Relaxed structures: Li2TaNbO6

Hydrostatic pressure was applied to Li2TaNbO6. The atoms and the lattice relaxed at each pressure.

Li2TaNbO6 (R-3), at 2 GPa, relaxed in PBE (Quantum ESPRESSO):
{"group": "R-3", "cell": {"a": 5.182, "c": 13.804}, "sites": [["Li", "6c", 0, 0, 0.2781], ["Nb", "3a", 0, 0, 0], ["O", "18f", 0.005, 0.6258, 0.2523], ["Ta", "3b", 0, 0, 0.5]]}

Li2TaNbO6 (R-3), at 4 GPa, relaxed in PBE (Quantum ESPRESSO):
{"group": "R-3", "cell": {"a": 5.157, "c": 13.759}, "sites": [["Li", "6c", 0, 0, 0.2791], ["Nb", "3a", 0, 0, 0], ["O", "18f", 0.0051, 0.6282, 0.2523], ["Ta", "3b", 0, 0, 0.5]]}

Li2TaNbO6 (R-3), at 8 GPa, relaxed in PBE (Quantum ESPRESSO):
{"group": "R-3", "cell": {"a": 5.111, "c": 13.677}, "sites": [["Li", "6c", 0, 0, 0.2815], ["Nb", "3a", 0, 0, 0], ["O", "18f", 0.0052, 0.6327, 0.2524], ["Ta", "3b", 0, 0, 0.5]]}
